GaBN2 (P-62m)

This crystal was modelled from AlBN2 (P-62m; itself made from BN by substitution) by replacing Al by Ga.

Method
The geometry is from r2SCAN+rVV10 (VASP, 520 eV cutoff) under symmetry constraints. Single-point runs followed with the hybrid HSE06@PBE (GPAW) and PBEsol (Quantum ESPRESSO). Values from rev-vdW-DF2 (VASP) follow a separate relaxation.

Computing times, on virtual CPUs of a shared Intel Xeon server
Method | k-points | One run
r2SCAN+rVV10 (VASP) | 7×7×5 | not given
rev-vdW-DF2 (VASP) | 7×7×5 | not given
PBEsol (Quantum ESPRESSO) | 7×7×5 | not given
r2SCAN (GPAW) | 7×7×5 | 5.2 min on 2 CPUs
HSE06@PBE (GPAW) | 4×4×3 | 2.2 min on 2 CPUs
One run is the wall time to compute the 12-atom cell from scratch, at fixed geometry with those k-points, plus any analysis of its bands, orbitals and charges, which differs between methods.

A machine-learned potential finds that this structure, once disturbed, distorts and gains at least 106 meV per atom.

Structure
The crystal is hexagonal (P-62m). Its primitive cell in extended XYZ format, in Å:
12
Lattice="4.9276 0 0 -2.4638 4.2674 0 0 0 6.4066" pbc="T T T"
B 2.464 1.422 3.203
B 0 0 0
B 0 2.845 3.203
N -0.956 1.656 3.203
N -1.76 3.049 0
N 1.913 0 3.203
N 0.703 1.218 0
N 1.508 2.611 3.203
N 3.521 0 0
Ga 2.464 1.422 0
Ga 0 0 3.203
Ga 0 2.845 0

Ga has 3 N at 1.77 to 1.91 Å; B has 3 N at 1.41 to 1.53 Å.

Properties
Property | r2SCAN+rVV10 | HSE06@PBE | rev-vdW-DF2 | PBEsol
Band gap (eV) | 2.75 | 3.55 | 2.33 | 2.23
Formation energy (eV/atom) | −0.694 | n/a | −0.612 | n/a
Volume per atom (Å³) | 11.23 | n/a | 11.50 | n/a
Harmonic-mean electron mass (m_e) | 0.396 | n/a | 0.397 | n/a
Harmonic-mean hole mass (m_e) | 1.18 | n/a | 1.17 | n/a

In r2SCAN+rVV10 the gap is indirect; the valence edge is mainly N p; the conduction edge is mainly B p and Ga p.